Relaxed structures: Sb2O5

In Sb2O5, every Sb atom was replaced by P, As or Bi. Each began in the structure of Sb2O5, and the atoms and the lattice relaxed within its symmetry.

P2O5 (C2/c), relaxed in r2SCAN (VASP):
{"group": "C2/c", "cell": {"a": 11.759, "b": 5.325, "c": 5.056, "beta": 114.68}, "sites": [["O", "4e", 0, 0.2803, 0.75], ["O", "8f", 0.1151, 0.0576, 0.1786], ["O", "8f", 0.2009, 0.4228, 0.9091], ["P", "8f", 0.1396, 0.1617, 0.9118]]}

P2O5 (C2/c), relaxed in PBEsol (Quantum ESPRESSO):
{"group": "C2/c", "cell": {"a": 11.749, "b": 5.462, "c": 5.053, "beta": 114.89}, "sites": [["O", "4e", 0, 0.2751, 0.75], ["O", "8f", 0.1153, 0.0591, 0.1826], ["O", "8f", 0.1999, 0.4181, 0.9057], ["P", "8f", 0.1405, 0.1597, 0.9138]]}

As2O5 (C2/c), unstable to distortion according to a learned potential, relaxed in r2SCAN (VASP):
{"group": "C2/c", "cell": {"a": 12.098, "b": 5.393, "c": 5.166, "beta": 110.61}, "sites": [["As", "8f", 0.138, 0.1733, 0.8402], ["O", "4e", 0, 0.3295, 0.75], ["O", "8f", 0.1041, 0.0953, 0.4865], ["O", "8f", 0.2045, 0.3958, 0.0991]]}

As2O5 (C2/c), unstable to distortion according to a learned potential, relaxed in PBEsol (Quantum ESPRESSO):
{"group": "C2/c", "cell": {"a": 12.134, "b": 5.479, "c": 5.181, "beta": 110.89}, "sites": [["As", "8f", 0.1382, 0.1708, 0.843], ["O", "4e", 0, 0.3256, 0.75], ["O", "8f", 0.1038, 0.0949, 0.4874], ["O", "8f", 0.2039, 0.3961, 0.0959]]}

Bi2O5 (C2/c), relaxed in PBEsol (Quantum ESPRESSO):
{"group": "C2/c", "cell": {"a": 13.515, "b": 5.039, "c": 5.789, "beta": 104.73}, "sites": [["Bi", "8f", 0.1371, 0.2411, 0.271], ["O", "4e", 0, 0.4411, 0.25], ["O", "8f", 0.0942, 0.0981, 0.9271], ["O", "8f", 0.2035, 0.4176, 0.6219]]}

Bi2O5 (C2/c), held on the lattice of Sb2O5, relaxed in r2SCAN (VASP):
{"group": "C2/c", "cell": {"a": 12.688, "b": 4.802, "c": 5.45, "beta": 103.77}, "sites": [["Bi", "8f", 0.1353, 0.2438, 0.2629], ["O", "4e", 0, 0.4633, 0.25], ["O", "8f", 0.0907, 0.1061, 0.9095], ["O", "8f", 0.2027, 0.4075, 0.6304]]}

Bi2O5 (C2/c), held on the lattice of Sb2O5, relaxed in PBEsol (Quantum ESPRESSO):
{"group": "C2/c", "cell": {"a": 12.743, "b": 4.833, "c": 5.47, "beta": 103.7}, "sites": [["Bi", "8f", 0.1352, 0.2421, 0.2629], ["O", "4e", 0, 0.4667, 0.25], ["O", "8f", 0.0885, 0.1102, 0.9056], ["O", "8f", 0.2024, 0.4059, 0.6311]]}
